Relaxed structures: SrLaRu2Ge2

In SrLaRu2Ge2, one La atom in 4 was replaced by Ba or Hf. All runs used one cell of 24 atoms, in which the atoms and the lattice relaxed.

SrLaRu2Ge2 (P4mm), relaxed in BEEF-vdW (VASP):
{"group": "P4mm", "cell": {"a": 4.399, "c": 7.162}, "sites": [["Ge", "1a", 0, 0, 0.1515], ["Ge", "1b", 0.5, 0.5, 0.5061], ["La", "1a", 0, 0, 0.6247], ["Ru", "2c", 0, 0.5, 0.3302], ["Sr", "1b", 0.5, 0.5, 0.002]]}

Ba substituting for La in SrLaRu2Ge2 (P4mm), 1 in 4, relaxed in r2SCAN (our DFT code):
{"group": "I4mm", "cell": {"a": 8.737, "c": 14.62}, "sites": [["Ba", "2a", 0, 0, 0.4176], ["Ge", "2a", 0, 0, 0.1701], ["Ge", "2a", 0, 0, 0.6634], ["Ge", "4b", 0, 0.5, 0.1719], ["Ge", "8c", 0.249, 0.249, 0.0032], ["La", "2a", 0, 0, 0.9431], ["La", "4b", 0, 0.5, 0.4435], ["Ru", "8d", 0, 0.2497, 0.0872], ["Ru", "8d", 0, 0.2527, 0.5855], ["Sr", "8c", 0.2457, 0.2457, 0.7455]]}

Ba substituting for La in SrLaRu2Ge2 (P4mm), 1 in 4, relaxed in PBEsol (our DFT code):
{"group": "I4mm", "cell": {"a": 8.658, "c": 14.346}, "sites": [["Ba", "2a", 0, 0, 0.4173], ["Ge", "2a", 0, 0, 0.1712], ["Ge", "2a", 0, 0, 0.6661], ["Ge", "4b", 0, 0.5, 0.174], ["Ge", "8c", 0.2492, 0.2492, 0.0007], ["La", "2a", 0, 0, 0.9408], ["La", "4b", 0, 0.5, 0.4414], ["Ru", "8d", 0, 0.25, 0.0869], ["Ru", "8d", 0, 0.2525, 0.5854], ["Sr", "8c", 0.246, 0.246, 0.7479]]}

Ba substituting for La in SrLaRu2Ge2 (P4mm), 1 in 4, relaxed in BEEF-vdW (VASP):
{"group": "I4mm", "cell": {"a": 8.823, "c": 14.574}, "sites": [["Ba", "2a", 0, 0, 0.4182], ["Ge", "2a", 0, 0, 0.172], ["Ge", "2a", 0, 0, 0.6659], ["Ge", "4b", 0, 0.5, 0.1743], ["Ge", "8c", 0.2488, 0.2488, 0.0005], ["La", "2a", 0, 0, 0.9424], ["La", "4b", 0, 0.5, 0.4428], ["Ru", "8d", 0, 0.2498, 0.0871], ["Ru", "8d", 0, 0.2528, 0.5853], ["Sr", "8c", 0.2458, 0.2458, 0.7465]]}

Ba substituting for La in SrLaRu2Ge2 (P4mm), 1 in 4, relaxed in HSE06 (our DFT code):
{"group": "I4mm", "cell": {"a": 8.719, "c": 14.748}, "sites": [["Ba", "2a", 0, 0, 0.4189], ["Ge", "2a", 0, 0, 0.1685], ["Ge", "2a", 0, 0, 0.6585], ["Ge", "4b", 0, 0.5, 0.1686], ["Ge", "8c", 0.248, 0.248, 0.006], ["La", "2a", 0, 0, 0.9442], ["La", "4b", 0, 0.5, 0.4445], ["Ru", "8d", 0, 0.2497, 0.0882], ["Ru", "8d", 0, 0.2528, 0.5849], ["Sr", "8c", 0.245, 0.245, 0.7444]]}

Hf substituting for La in SrLaRu2Ge2 (P4mm), 1 in 4, relaxed in r2SCAN (our DFT code):
{"group": "I4mm", "cell": {"a": 8.637, "c": 14.378}, "sites": [["Ge", "2a", 0, 0, 0.1619], ["Ge", "2a", 0, 0, 0.683], ["Ge", "4b", 0, 0.5, 0.1717], ["Ge", "8c", 0.2449, 0.2449, 0.4948], ["Hf", "2a", 0, 0, 0.4744], ["La", "2a", 0, 0, 0.9327], ["La", "4b", 0, 0.5, 0.4352], ["Ru", "8d", 0, 0.247, 0.5865], ["Ru", "8d", 0, 0.2523, 0.0788], ["Sr", "8c", 0.2415, 0.2415, 0.2509]]}

Hf substituting for La in SrLaRu2Ge2 (P4mm), 1 in 4, relaxed in PBEsol (our DFT code):
{"group": "I4mm", "cell": {"a": 8.549, "c": 14.201}, "sites": [["Ge", "2a", 0, 0, 0.165], ["Ge", "2a", 0, 0, 0.6835], ["Ge", "4b", 0, 0.5, 0.1735], ["Ge", "8c", 0.2454, 0.2454, 0.4931], ["Hf", "2a", 0, 0, 0.4709], ["La", "2a", 0, 0, 0.9318], ["La", "4b", 0, 0.5, 0.4336], ["Ru", "8d", 0, 0.2472, 0.5862], ["Ru", "8d", 0, 0.2525, 0.0794], ["Sr", "8c", 0.2423, 0.2423, 0.2525]]}

Hf substituting for La in SrLaRu2Ge2 (P4mm), 1 in 4, relaxed in BEEF-vdW (VASP):
{"group": "I4mm", "cell": {"a": 8.714, "c": 14.378}, "sites": [["Ge", "2a", 0, 0, 0.1652], ["Ge", "2a", 0, 0, 0.6845], ["Ge", "4b", 0, 0.5, 0.1741], ["Ge", "8c", 0.2453, 0.2453, 0.4923], ["Hf", "2a", 0, 0, 0.4736], ["La", "2a", 0, 0, 0.9326], ["La", "4b", 0, 0.5, 0.4349], ["Ru", "8d", 0, 0.2468, 0.5859], ["Ru", "8d", 0, 0.2525, 0.0795], ["Sr", "8c", 0.2424, 0.2424, 0.2513]]}

Hf substituting for La in SrLaRu2Ge2 (P4mm), 1 in 4, relaxed in HSE06 (our DFT code):
{"group": "I4mm", "cell": {"a": 8.629, "c": 14.391}, "sites": [["Ge", "2a", 0, 0, 0.1597], ["Ge", "2a", 0, 0, 0.682], ["Ge", "4b", 0, 0.5, 0.1688], ["Ge", "8c", 0.245, 0.245, 0.4971], ["Hf", "2a", 0, 0, 0.4745], ["La", "2a", 0, 0, 0.9326], ["La", "4b", 0, 0.5, 0.4356], ["Ru", "8d", 0, 0.2466, 0.5869], ["Ru", "8d", 0, 0.2517, 0.0789], ["Sr", "8c", 0.2415, 0.2415, 0.2502]]}
